Relaxed structures: Ca2Cu2SiGe

In Ca2Cu2SiGe, every Ca atom was replaced by Sr, Cd or Eu. Each began in the structure of Ca2Cu2SiGe, and the atoms and the lattice relaxed within its symmetry.

Ca2Cu2SiGe (P-6m2), relaxed in PBEsol (our DFT code):
{"group": "P-6m2", "cell": {"a": 4.099, "c": 8.079}, "sites": [["Ca", "2g", 0, 0, 0.2473], ["Cu", "1c", "1/3", "2/3", 0], ["Cu", "1f", "2/3", "1/3", 0.5], ["Ge", "1d", "1/3", "2/3", 0.5], ["Si", "1e", "2/3", "1/3", 0]]}

Ca2Cu2SiGe (P-6m2), relaxed in PBEsol+U (VASP):
{"group": "P-6m2", "cell": {"a": 4.112, "c": 8.032}, "sites": [["Ca", "2g", 0, 0, 0.2471], ["Cu", "1c", "1/3", "2/3", 0], ["Cu", "1f", "2/3", "1/3", 0.5], ["Ge", "1d", "1/3", "2/3", 0.5], ["Si", "1e", "2/3", "1/3", 0]]}

Ca2Cu2SiGe (P-6m2), relaxed in r2SCAN (our DFT code) (doubtful: it relaxed to a cell whose proportions differ from the given one's by over 8%):
{"group": "P-6m2", "cell": {"a": 4.049, "c": 8.664}, "sites": [["Ca", "2g", 0, 0, 0.2472], ["Cu", "1c", "1/3", "2/3", 0], ["Cu", "1f", "2/3", "1/3", 0.5], ["Ge", "1d", "1/3", "2/3", 0.5], ["Si", "1e", "2/3", "1/3", 0]]}

Ca2Cu2SiGe (P-6m2), relaxed in mBEEF (VASP) (doubtful: it relaxed to a cell whose proportions differ from the given one's by over 8%):
{"group": "P-6m2", "cell": {"a": 4.049, "c": 8.788}, "sites": [["Ca", "2g", 0, 0, 0.2481], ["Cu", "1c", "1/3", "2/3", 0], ["Cu", "1f", "2/3", "1/3", 0.5], ["Ge", "1d", "1/3", "2/3", 0.5], ["Si", "1e", "2/3", "1/3", 0]]}

Ca2Cu2SiGe (P-6m2), relaxed in HSE06 (our DFT code) (doubtful: it relaxed to a cell whose proportions differ from the given one's by over 8%):
{"group": "P-6m2", "cell": {"a": 4.081, "c": 8.703}, "sites": [["Ca", "2g", 0, 0, 0.2466], ["Cu", "1c", "1/3", "2/3", 0], ["Cu", "1f", "2/3", "1/3", 0.5], ["Ge", "1d", "1/3", "2/3", 0.5], ["Si", "1e", "2/3", "1/3", 0]]}

Ca2Cu2SiGe (P-6m2), relaxed in HISS (our DFT code) (doubtful: it relaxed to a cell whose proportions differ from the given one's by over 8%):
{"group": "P-6m2", "cell": {"a": 4.074, "c": 8.72}, "sites": [["Ca", "2g", 0, 0, 0.2465], ["Cu", "1c", "1/3", "2/3", 0], ["Cu", "1f", "2/3", "1/3", 0.5], ["Ge", "1d", "1/3", "2/3", 0.5], ["Si", "1e", "2/3", "1/3", 0]]}

Ca2Cu2SiGe (P-6m2), relaxed in vdW-DF-cx (SIESTA) (doubtful: it relaxed to a cell whose proportions differ from the given one's by over 8%):
{"group": "P-6m2", "cell": {"a": 4.208, "c": 7.635}, "sites": [["Ca", "2g", 0, 0, 0.2485], ["Cu", "1c", "1/3", "2/3", 0], ["Cu", "1f", "2/3", "1/3", 0.5], ["Ge", "1d", "1/3", "2/3", 0.5], ["Si", "1e", "2/3", "1/3", 0]]}

Sr2Cu2SiGe (P-6m2), relaxed in PBEsol+U (VASP):
{"group": "P-6m2", "cell": {"a": 4.103, "c": 9.258}, "sites": [["Cu", "1c", "1/3", "2/3", 0], ["Cu", "1f", "2/3", "1/3", 0.5], ["Ge", "1d", "1/3", "2/3", 0.5], ["Si", "1e", "2/3", "1/3", 0], ["Sr", "2g", 0, 0, 0.2478]]}

Sr2Cu2SiGe (P-6m2), relaxed in r2SCAN (our DFT code):
{"group": "P-6m2", "cell": {"a": 4.125, "c": 9.374}, "sites": [["Cu", "1c", "1/3", "2/3", 0], ["Cu", "1f", "2/3", "1/3", 0.5], ["Ge", "1d", "1/3", "2/3", 0.5], ["Si", "1e", "2/3", "1/3", 0], ["Sr", "2g", 0, 0, 0.2485]]}

Sr2Cu2SiGe (P-6m2), relaxed in mBEEF (VASP):
{"group": "P-6m2", "cell": {"a": 4.134, "c": 9.404}, "sites": [["Cu", "1c", "1/3", "2/3", 0], ["Cu", "1f", "2/3", "1/3", 0.5], ["Ge", "1d", "1/3", "2/3", 0.5], ["Si", "1e", "2/3", "1/3", 0], ["Sr", "2g", 0, 0, 0.2472]]}

Sr2Cu2SiGe (P-6m2), relaxed in HSE06 (our DFT code):
{"group": "P-6m2", "cell": {"a": 4.156, "c": 9.393}, "sites": [["Cu", "1c", "1/3", "2/3", 0], ["Cu", "1f", "2/3", "1/3", 0.5], ["Ge", "1d", "1/3", "2/3", 0.5], ["Si", "1e", "2/3", "1/3", 0], ["Sr", "2g", 0, 0, 0.2475]]}

Sr2Cu2SiGe (P-6m2), relaxed in HISS (our DFT code):
{"group": "P-6m2", "cell": {"a": 4.15, "c": 9.384}, "sites": [["Cu", "1c", "1/3", "2/3", 0], ["Cu", "1f", "2/3", "1/3", 0.5], ["Ge", "1d", "1/3", "2/3", 0.5], ["Si", "1e", "2/3", "1/3", 0], ["Sr", "2g", 0, 0, 0.2478]]}

Cd2Cu2SiGe (P-6m2), unstable to distortion according to a learned potential, relaxed in PBEsol+U (VASP):
{"group": "P-6m2", "cell": {"a": 4.127, "c": 6.875}, "sites": [["Cd", "2g", 0, 0, 0.2422], ["Cu", "1c", "1/3", "2/3", 0], ["Cu", "1f", "2/3", "1/3", 0.5], ["Ge", "1d", "1/3", "2/3", 0.5], ["Si", "1e", "2/3", "1/3", 0]]}

Cd2Cu2SiGe (P-6m2), unstable to distortion according to a learned potential, relaxed in r2SCAN (our DFT code) (doubtful: it relaxed to a cell whose proportions differ from the given one's by over 8%):
{"group": "P-6m2", "cell": {"a": 4.064, "c": 7.378}, "sites": [["Cd", "2g", 0, 0, 0.244], ["Cu", "1c", "1/3", "2/3", 0], ["Cu", "1f", "2/3", "1/3", 0.5], ["Ge", "1d", "1/3", "2/3", 0.5], ["Si", "1e", "2/3", "1/3", 0]]}

Cd2Cu2SiGe (P-6m2), unstable to distortion according to a learned potential, relaxed in mBEEF (VASP):
{"group": "P-6m2", "cell": {"a": 4.091, "c": 7.215}, "sites": [["Cd", "2g", 0, 0, 0.244], ["Cu", "1c", "1/3", "2/3", 0], ["Cu", "1f", "2/3", "1/3", 0.5], ["Ge", "1d", "1/3", "2/3", 0.5], ["Si", "1e", "2/3", "1/3", 0]]}

Cd2Cu2SiGe (P-6m2), unstable to distortion according to a learned potential, relaxed in HSE06 (our DFT code):
{"group": "P-6m2", "cell": {"a": 4.189, "c": 6.895}, "sites": [["Cd", "2g", 0, 0, 0.2442], ["Cu", "1c", "1/3", "2/3", 0], ["Cu", "1f", "2/3", "1/3", 0.5], ["Ge", "1d", "1/3", "2/3", 0.5], ["Si", "1e", "2/3", "1/3", 0]]}

Cd2Cu2SiGe (P-6m2), unstable to distortion according to a learned potential, relaxed in vdW-DF-cx (SIESTA):
{"group": "P-6m2", "cell": {"a": 4.192, "c": 6.738}, "sites": [["Cd", "2g", 0, 0, 0.2439], ["Cu", "1c", "1/3", "2/3", 0], ["Cu", "1f", "2/3", "1/3", 0.5], ["Ge", "1d", "1/3", "2/3", 0.5], ["Si", "1e", "2/3", "1/3", 0]]}

Eu2Cu2SiGe (P-6m2), spin-polarized, relaxed in PBEsol+U (VASP):
{"group": "P-6m2", "cell": {"a": 4.095, "c": 8.843}, "sites": [["Cu", "1c", "1/3", "2/3", 0], ["Cu", "1f", "2/3", "1/3", 0.5], ["Eu", "2g", 0, 0, 0.2471], ["Ge", "1d", "1/3", "2/3", 0.5], ["Si", "1e", "2/3", "1/3", 0]]}

Eu2Cu2SiGe (P-6m2), spin-polarized, relaxed in r2SCAN (our DFT code):
{"group": "P-6m2", "cell": {"a": 4.128, "c": 8.624}, "sites": [["Cu", "1c", "1/3", "2/3", 0], ["Cu", "1f", "2/3", "1/3", 0.5], ["Eu", "2g", 0, 0, 0.2479], ["Ge", "1d", "1/3", "2/3", 0.5], ["Si", "1e", "2/3", "1/3", 0]]}

Eu2Cu2SiGe (P-6m2), spin-polarized, relaxed in mBEEF (VASP):
{"group": "P-6m2", "cell": {"a": 4.116, "c": 8.656}, "sites": [["Cu", "1c", "1/3", "2/3", 0], ["Cu", "1f", "2/3", "1/3", 0.5], ["Eu", "2g", 0, 0, 0.2462], ["Ge", "1d", "1/3", "2/3", 0.5], ["Si", "1e", "2/3", "1/3", 0]]}

Eu2Cu2SiGe (P-6m2), spin-polarized, relaxed in HSE06 (our DFT code) (doubtful: it relaxed to a cell whose proportions differ from the given one's by over 8%):
{"group": "P-6m2", "cell": {"a": 4.149, "c": 9.053}, "sites": [["Cu", "1c", "1/3", "2/3", 0], ["Cu", "1f", "2/3", "1/3", 0.5], ["Eu", "2g", 0, 0, 0.2475], ["Ge", "1d", "1/3", "2/3", 0.5], ["Si", "1e", "2/3", "1/3", 0]]}

Eu2Cu2SiGe (P-6m2), spin-polarized, relaxed in HISS (our DFT code) (doubtful: it relaxed to a cell whose proportions differ from the given one's by over 8%):
{"group": "P-6m2", "cell": {"a": 4.138, "c": 9.127}, "sites": [["Cu", "1c", "1/3", "2/3", 0], ["Cu", "1f", "2/3", "1/3", 0.5], ["Eu", "2g", 0, 0, 0.2474], ["Ge", "1d", "1/3", "2/3", 0.5], ["Si", "1e", "2/3", "1/3", 0]]}

Eu2Cu2SiGe (P-6m2), held on the lattice of Ca2Cu2SiGe, spin-polarized, relaxed in PBEsol (our DFT code):
{"group": "P-6m2", "cell": {"a": 4.099, "c": 8.079}, "sites": [["Cu", "1c", "1/3", "2/3", 0], ["Cu", "1f", "2/3", "1/3", 0.5], ["Eu", "2g", 0, 0, 0.2482], ["Ge", "1d", "1/3", "2/3", 0.5], ["Si", "1e", "2/3", "1/3", 0]]}

Eu2Cu2SiGe (P-6m2), held on the lattice of Ca2Cu2SiGe, spin-polarized, relaxed in PBEsol+U (VASP):
{"group": "P-6m2", "cell": {"a": 4.112, "c": 8.033}, "sites": [["Cu", "1c", "1/3", "2/3", 0], ["Cu", "1f", "2/3", "1/3", 0.5], ["Eu", "2g", 0, 0, 0.2481], ["Ge", "1d", "1/3", "2/3", 0.5], ["Si", "1e", "2/3", "1/3", 0]]}

Eu2Cu2SiGe (P-6m2), held on the lattice of Ca2Cu2SiGe, spin-polarized, relaxed in r2SCAN (our DFT code) (doubtful: it relaxed to a cell whose proportions differ from the given one's by over 8%):
{"group": "P-6m2", "cell": {"a": 4.05, "c": 8.664}, "sites": [["Cu", "1c", "1/3", "2/3", 0], ["Cu", "1f", "2/3", "1/3", 0.5], ["Eu", "2g", 0, 0, 0.2478], ["Ge", "1d", "1/3", "2/3", 0.5], ["Si", "1e", "2/3", "1/3", 0]]}

Eu2Cu2SiGe (P-6m2), held on the lattice of Ca2Cu2SiGe, spin-polarized, relaxed in mBEEF (VASP) (doubtful: it relaxed to a cell whose proportions differ from the given one's by over 8%):
{"group": "P-6m2", "cell": {"a": 4.049, "c": 8.782}, "sites": [["Cu", "1c", "1/3", "2/3", 0], ["Cu", "1f", "2/3", "1/3", 0.5], ["Eu", "2g", 0, 0, 0.2463], ["Ge", "1d", "1/3", "2/3", 0.5], ["Si", "1e", "2/3", "1/3", 0]]}

Eu2Cu2SiGe (P-6m2), held on the lattice of Ca2Cu2SiGe, spin-polarized, relaxed in HSE06 (our DFT code) (doubtful: it relaxed to a cell whose proportions differ from the given one's by over 8%):
{"group": "P-6m2", "cell": {"a": 4.081, "c": 8.702}, "sites": [["Cu", "1c", "1/3", "2/3", 0], ["Cu", "1f", "2/3", "1/3", 0.5], ["Eu", "2g", 0, 0, 0.2481], ["Ge", "1d", "1/3", "2/3", 0.5], ["Si", "1e", "2/3", "1/3", 0]]}

Eu2Cu2SiGe (P-6m2), held on the lattice of Ca2Cu2SiGe, spin-polarized, relaxed in HISS (our DFT code) (doubtful: it relaxed to a cell whose proportions differ from the given one's by over 8%):
{"group": "P-6m2", "cell": {"a": 4.073, "c": 8.728}, "sites": [["Cu", "1c", "1/3", "2/3", 0], ["Cu", "1f", "2/3", "1/3", 0.5], ["Eu", "2g", 0, 0, 0.2482], ["Ge", "1d", "1/3", "2/3", 0.5], ["Si", "1e", "2/3", "1/3", 0]]}
